Relaxed structures: CsCu2I3

In CsCu2I3, every I atom was replaced by Cl or Br. Each began in the structure of CsCu2I3, and the atoms and the lattice relaxed within its symmetry.

CsCu2Br3 (Cmcm), relaxed in PBE:
{"group": "Cmcm", "cell": {"a": 9.864, "b": 13.263, "c": 5.748}, "sites": [["Br", "4c", 0, 0.1225, 0.75], ["Br", "8g", 0.225, 0.3885, 0.75], ["Cs", "4c", 0, 0.3224, 0.25], ["Cu", "8e", 0.1364, 0, 0]]}

CsCu2Br3 (Cmcm), held on the lattice of CsCu2I3, relaxed in PBE:
{"group": "Cmcm", "cell": {"a": 10.194, "b": 13.742, "c": 6.42}, "sites": [["Br", "4c", 0, 0.1115, 0.75], ["Br", "8g", 0.2471, 0.398, 0.75], ["Cs", "4c", 0, 0.3036, 0.25], ["Cu", "8e", 0.1296, 0, 0]]}
